Relaxed structures: LaCu2BiO2Se2

In LaCu2BiO2Se2, one Se atom in 8 (site 2 of 2) was replaced by S, Cl or Sb. All runs used one cell of 32 atoms, in which the atoms and the lattice relaxed.

LaCu2BiO2Se2 (P4mm), relaxed in r2SCAN+D4:
{"group": "P4mm", "cell": {"a": 3.981, "c": 8.833}, "sites": [["Bi", "1a", 0, 0, 0.7212], ["Cu", "2c", 0, 0.5, 0.3543], ["La", "1b", 0.5, 0.5, 0.0028], ["O", "2c", 0, 0.5, 0.8522], ["Se", "1a", 0, 0, 0.1799], ["Se", "1b", 0.5, 0.5, 0.5195]]}

LaCu2BiO2Se2 (P4mm), relaxed in B3LYP:
{"group": "P4mm", "cell": {"a": 4.052, "c": 9.189}, "sites": [["Bi", "1b", 0.5, 0.5, 0.7277], ["Cu", "2c", 0, 0.5, 0.3558], ["La", "1a", 0, 0, 0.9969], ["O", "2c", 0, 0.5, 0.8529], ["Se", "1a", 0, 0, 0.5185], ["Se", "1b", 0.5, 0.5, 0.176]]}

S substituting for Se (site 2 of 2) in LaCu2BiO2Se2 (P4mm), 1 in 8, relaxed in r2SCAN:
{"group": "I4mm", "cell": {"a": 7.971, "c": 17.709}, "sites": [["Bi", "2a", 0, 0, 0.3873], ["Bi", "2a", 0, 0, 0.8888], ["Bi", "4b", 0, 0.5, 0.3888], ["Cu", "8d", 0, 0.2372, 0.577], ["Cu", "8d", 0, 0.2479, 0.072], ["La", "8c", 0.2488, 0.2488, 0.7475], ["O", "8d", 0, 0.2489, 0.8236], ["O", "8d", 0, 0.2507, 0.3225], ["S", "2a", 0, 0, 0.6607], ["Se", "2a", 0, 0, 0.1602], ["Se", "4b", 0, 0.5, 0.1584], ["Se", "8c", 0.2476, 0.2476, 0.4914]]}

S substituting for Se (site 2 of 2) in LaCu2BiO2Se2 (P4mm), 1 in 8, relaxed in PBEsol:
{"group": "I4mm", "cell": {"a": 7.911, "c": 17.373}, "sites": [["Bi", "2a", 0, 0, 0.3889], ["Bi", "2a", 0, 0, 0.891], ["Bi", "4b", 0, 0.5, 0.3907], ["Cu", "8d", 0, 0.2386, 0.5777], ["Cu", "8d", 0, 0.2482, 0.0728], ["La", "8c", 0.2486, 0.2486, 0.7466], ["O", "8d", 0, 0.249, 0.8232], ["O", "8d", 0, 0.2508, 0.3218], ["S", "2a", 0, 0, 0.66], ["Se", "2a", 0, 0, 0.1602], ["Se", "4b", 0, 0.5, 0.1584], ["Se", "8c", 0.2475, 0.2475, 0.4902]]}

S substituting for Se (site 2 of 2) in LaCu2BiO2Se2 (P4mm), 1 in 8, relaxed in r2SCAN+D4:
{"group": "I4mm", "cell": {"a": 7.945, "c": 17.582}, "sites": [["Bi", "2a", 0, 0, 0.388], ["Bi", "2a", 0, 0, 0.8895], ["Bi", "4b", 0, 0.5, 0.3895], ["Cu", "8d", 0, 0.2376, 0.5768], ["Cu", "8d", 0, 0.2481, 0.072], ["La", "8c", 0.2488, 0.2488, 0.7473], ["O", "8d", 0, 0.249, 0.8238], ["O", "8d", 0, 0.2508, 0.3226], ["S", "2a", 0, 0, 0.6607], ["Se", "2a", 0, 0, 0.1602], ["Se", "4b", 0, 0.5, 0.1584], ["Se", "8c", 0.2477, 0.2477, 0.4907]]}

S substituting for Se (site 2 of 2) in LaCu2BiO2Se2 (P4mm), 1 in 8, relaxed in B3LYP:
{"group": "I4mm", "cell": {"a": 8.085, "c": 18.293}, "sites": [["Bi", "2a", 0, 0, 0.3853], ["Bi", "2a", 0, 0, 0.8859], ["Bi", "4b", 0, 0.5, 0.3862], ["Cu", "8d", 0, 0.2393, 0.5758], ["Cu", "8d", 0, 0.2493, 0.0709], ["La", "8c", 0.2492, 0.2492, 0.7503], ["O", "8d", 0, 0.2489, 0.8233], ["O", "8d", 0, 0.2506, 0.3226], ["S", "2a", 0, 0, 0.6628], ["Se", "2a", 0, 0, 0.1618], ["Se", "4b", 0, 0.5, 0.1613], ["Se", "8c", 0.2476, 0.2476, 0.4913]]}

Cl substituting for Se (site 2 of 2) in LaCu2BiO2Se2 (P4mm), 1 in 8, relaxed in r2SCAN:
{"group": "I4mm", "cell": {"a": 8.145, "c": 17.79}, "sites": [["Bi", "2a", 0, 0, 0.3888], ["Bi", "2a", 0, 0, 0.8907], ["Bi", "4b", 0, 0.5, 0.387], ["Cl", "2a", 0, 0, 0.6758], ["Cu", "8d", 0, 0.2262, 0.0696], ["Cu", "8d", 0, 0.3446, 0.5532], ["La", "8c", 0.2491, 0.2491, 0.7539], ["O", "8d", 0, 0.2459, 0.3254], ["O", "8d", 0, 0.2461, 0.8264], ["Se", "2a", 0, 0, 0.1643], ["Se", "4b", 0, 0.5, 0.1708], ["Se", "8c", 0.2464, 0.2464, 0.4946]]}

Cl substituting for Se (site 2 of 2) in LaCu2BiO2Se2 (P4mm), 1 in 8, relaxed in PBEsol:
{"group": "I4mm", "cell": {"a": 8.087, "c": 17.409}, "sites": [["Bi", "2a", 0, 0, 0.3902], ["Bi", "2a", 0, 0, 0.8938], ["Bi", "4b", 0, 0.5, 0.3885], ["Cl", "2a", 0, 0, 0.6735], ["Cu", "8d", 0, 0.2282, 0.0725], ["Cu", "8d", 0, 0.3427, 0.5529], ["La", "8c", 0.2484, 0.2484, 0.7527], ["O", "8d", 0, 0.2461, 0.8259], ["O", "8d", 0, 0.2462, 0.3243], ["Se", "2a", 0, 0, 0.1657], ["Se", "4b", 0, 0.5, 0.1708], ["Se", "8c", 0.2474, 0.2474, 0.4931]]}

Cl substituting for Se (site 2 of 2) in LaCu2BiO2Se2 (P4mm), 1 in 8, relaxed in r2SCAN+D4:
{"group": "I4mm", "cell": {"a": 8.121, "c": 17.62}, "sites": [["Bi", "2a", 0, 0, 0.3895], ["Bi", "2a", 0, 0, 0.8917], ["Bi", "4b", 0, 0.5, 0.3875], ["Cl", "2a", 0, 0, 0.6738], ["Cu", "8d", 0, 0.2271, 0.0701], ["Cu", "8d", 0, 0.3434, 0.5533], ["La", "8c", 0.249, 0.249, 0.7533], ["O", "8d", 0, 0.2458, 0.3254], ["O", "8d", 0, 0.246, 0.8264], ["Se", "2a", 0, 0, 0.1647], ["Se", "4b", 0, 0.5, 0.171], ["Se", "8c", 0.2463, 0.2463, 0.4941]]}

Sb substituting for Se (site 2 of 2) in LaCu2BiO2Se2 (P4mm), 1 in 8, spin-polarized, relaxed in r2SCAN:
{"group": "I4mm", "cell": {"a": 8.02, "c": 18.007}, "sites": [["Bi", "2a", 0, 0, 0.3891], ["Bi", "2a", 0, 0, 0.8867], ["Bi", "4b", 0, 0.5, 0.3884], ["Cu", "8d", 0, 0.249, 0.0736], ["Cu", "8d", 0, 0.2549, 0.5707], ["La", "8c", 0.2485, 0.2485, 0.251], ["O", "8d", 0, 0.2485, 0.3256], ["O", "8d", 0, 0.2545, 0.8237], ["Sb", "2a", 0, 0, 0.6563], ["Se", "2a", 0, 0, 0.1611], ["Se", "4b", 0, 0.5, 0.1579], ["Se", "8c", 0.2452, 0.2452, 0.9908]]}

Sb substituting for Se (site 2 of 2) in LaCu2BiO2Se2 (P4mm), 1 in 8, spin-polarized, relaxed in PBEsol:
{"group": "I4mm", "cell": {"a": 7.963, "c": 17.642}, "sites": [["Bi", "2a", 0, 0, 0.3916], ["Bi", "2a", 0, 0, 0.8884], ["Bi", "4b", 0, 0.5, 0.3903], ["Cu", "8d", 0, 0.2487, 0.0749], ["Cu", "8d", 0, 0.2582, 0.5701], ["La", "8c", 0.2483, 0.2483, 0.2502], ["O", "8d", 0, 0.2483, 0.3255], ["O", "8d", 0, 0.2546, 0.8228], ["Sb", "2a", 0, 0, 0.6557], ["Se", "2a", 0, 0, 0.1615], ["Se", "4b", 0, 0.5, 0.1585], ["Se", "8c", 0.2444, 0.2444, 0.9897]]}

Sb substituting for Se (site 2 of 2) in LaCu2BiO2Se2 (P4mm), 1 in 8, spin-polarized, relaxed in r2SCAN+D4:
{"group": "I4mm", "cell": {"a": 7.993, "c": 17.874}, "sites": [["Bi", "2a", 0, 0, 0.3899], ["Bi", "2a", 0, 0, 0.8875], ["Bi", "4b", 0, 0.5, 0.3891], ["Cu", "8d", 0, 0.2485, 0.0737], ["Cu", "8d", 0, 0.2554, 0.5702], ["La", "8c", 0.2486, 0.2486, 0.2508], ["O", "8d", 0, 0.2485, 0.3259], ["O", "8d", 0, 0.2544, 0.8238], ["Sb", "2a", 0, 0, 0.6561], ["Se", "2a", 0, 0, 0.1615], ["Se", "4b", 0, 0.5, 0.158], ["Se", "8c", 0.2449, 0.2449, 0.9901]]}
